Crystal record: HfSi4Ge5 (I-4m2)

HfSi4Ge5 was modelled from SnSi4Ge5 (I-4m2; itself made from SiGe by substitution) by replacing Sn by Hf.

How was it computed?
The DFT code relaxed the cell in PBE, with the DFT code's soft PAW datasets, plane waves to 420 eV, Gaussian smearing of 0.1 eV. A copy was also relaxed with the machine-learned potential SevenNet-0 and r2SCAN.

Computing times, on virtual CPUs of a shared Intel Xeon (Granite Rapids) server
Method | k-points | One run
PBE | 8×8×8 | 3.3 min on 1 CPU
r2SCAN | 8×8×8 | 4.4 min on 1 CPU
SevenNet-0 | n/a | under 1 s on 1 CPU
One run is the wall time to compute the 10-atom cell from scratch, at fixed geometry with those k-points, plus any analysis of its bands, orbitals and charges, which differs between methods.

The density of states is a broadened average over interpolated bands, and can be 20% or more from the value at the Fermi level itself.

Where are the atoms?
data_HfSi4Ge5
_symmetry_space_group_name_H-M 'I-4m2'
_symmetry_Int_Tables_number 119
_cell_length_a 3.985
_cell_length_b 3.985
_cell_length_c 29.327
_cell_angle_alpha 90
_cell_angle_beta 90
_cell_angle_gamma 90
loop_
_atom_site_label
_atom_site_fract_x
_atom_site_fract_y
_atom_site_fract_z
Si1 0 0 0.1069
Si2 0 0 0.2976
Ge1 0.5 0 0.155
Ge2 0 0.5 0.25
Ge3 0 0.5 0.0599
Hf1 0 0 0.5

What does the calculation predict?
Method | Formation energy (eV/atom) | Volume per atom (Å³) | Density of states at E_F (states/eV per atom) | Highest phonon at Γ (cm⁻¹)
PBE | 0.175 | 23.28 | 0.23 | 379
SevenNet-0 | 0.127 | 22.95 | n/a | 348
r2SCAN | n/a | 22.70 | 0.16 | 396

It has no band gap in PBE, and the states at the Fermi level are mainly Hf d and Ge p.

What is known of its stability?
At 0 K, PBE finds a vibration that is very soft or unstable, though r2SCAN finds no imaginary vibration at the zone centre. In PBE it is unstable against its elements.